Orthorhombic TiFePd from first principles

TiFePd was modelled from ScRuPd (Imma; itself made from ScIr2 by substitution) by replacing Ru by Fe, then replacing Sc by Ti.

Structure relaxed by PBE in the program VASP. Relaxed separately: the machine-learned potential PET-OMat-S.

Computing times, on virtual CPUs of a shared server
Method | k-points | One run
PBE (VASP) | 10×10×10 | 2.9 min on 6 CPUs
PET-OMat-S | n/a | under 1 s on 1 CPU
One run is the wall time to compute the 6-atom cell from scratch, at fixed geometry with those k-points, plus any analysis of its bands, orbitals and charges, which differs between methods.

A machine-learned potential finds that this structure, once disturbed, distorts and gains at least 13 meV per atom. Bulk TiFePd was computed with parallel spins. At its relaxed geometry under PBE, one antiparallel start ends about 130 meV per magnetic atom higher, and no other order was tried.

data_TiFePd
_symmetry_space_group_name_H-M 'Imma'
_symmetry_Int_Tables_number 74
_cell_length_a 4.847
_cell_length_b 5.23
_cell_length_c 7.04
_cell_angle_alpha 90
_cell_angle_beta 90
_cell_angle_gamma 90
loop_
_atom_site_label
_atom_site_fract_x
_atom_site_fract_y
_atom_site_fract_z
Ti1 0 0.25 0.1174
Fe1 0.25 0.25 0.75
Pd1 0 0 0.5

Property | Method and value
Formation energy (eV/atom) | PET-OMat-S gives −0.218
Volume per atom (Å³) | PET-OMat-S gives 14.83
Bulk modulus (GPa) | PET-OMat-S gives 149

At 0 K, PET-OMat-S finds it unstable, with imaginary vibration at the zone centre (down to 37i cm⁻¹).